Computed properties of TiPt2SSe5 (Cm)

TiPt2SSe5 was built from HfPt2SSe5 (Cm; itself made from PtSe2 by substitution) by replacing Hf by Ti.

VASP relaxed the cell in HSE06+D3, with PBE PAW potentials (S, Ti_sv, Se, Pt), a 450 eV cutoff, Gaussian smearing of 0.1 eV, 25% exact exchange screened at 0.2 1/Å, and energies, forces and stresses corrected to twice the k-points along each axis by r2SCAN's change. That geometry also served for OFR2 (VASP). A copy was also relaxed with r2SCAN+D3(BJ) (VASP).

Computing times, on virtual CPUs of a shared Intel Xeon server
Method | k-points | One run
HSE06+D3 (VASP) | 4×2×4 | 6.8 min on 16 CPUs
r2SCAN+D3(BJ) (VASP) | 8×5×8 | 3.8 min on 4 CPUs
OFR2 (VASP) | 8×5×8 | 2.9 min on 2 CPUs
One run is the wall time to compute the 9-atom cell from scratch, at fixed geometry with those k-points, plus any analysis of its bands, orbitals and charges, which differs between methods. Semilocal runs correct the energies, forces and stresses of HSE06+D3 (VASP) for a coarse k-mesh, and a single run's time leaves them out.

Spin-orbit coupling is left out of the properties listed below, though the crystal holds Pt. The formation energy's elemental references include the S8 molecule. HSE06+D3 (VASP): In tests on layered crystals, this functional mostly had a layer's own lattice within 1%, but put the layers 2 to 3% too far apart. OFR2 is an orbital-free form of r2SCAN, made for metals, which takes the density's Laplacian in place of the kinetic energy density. OFR2 typically makes a semiconductor's gap 1.0 eV too narrow. The HSE06+D3 k-mesh is coarse, which can put its gap about 0.1 eV off.

The crystal is monoclinic (Cm). Its primitive cell in JSON:
{"lattice_angstrom": [[0.0, 3.6135, 0.0], [0.0487, 0.0, 5.8212], [9.1423, -1.8067, 0.0848]], "species": ["S", "Se", "Se", "Se", "Se", "Se", "Ti", "Pt", "Pt"], "fractional": [[0.8881, 0.7401, 0.7763], [0.4445, 0.2691, 0.889], [0.2233, 0.7701, 0.4466], [0.7803, 0.2278, 0.5607], [0.5518, 0.776, 0.1036], [0.1051, 0.2296, 0.2103], [0.3492, 0.9825, 0.6984], [0.9915, 0.0018, 0.9829], [0.6662, 0.0031, 0.3324]]}

Method | Band gap (eV) | Formation energy (eV/atom) | Volume per atom (Å³)
HSE06+D3 | 0.91 | n/a | 21.37
r2SCAN+D3(BJ) | 0.43 | −0.732 | 21.35
OFR2 | 0.44 | n/a | n/a

In HSE06+D3 the gap is indirect. Rev-vdW-DF2 in the program VASP disagrees on the band gap, giving 0.03 eV.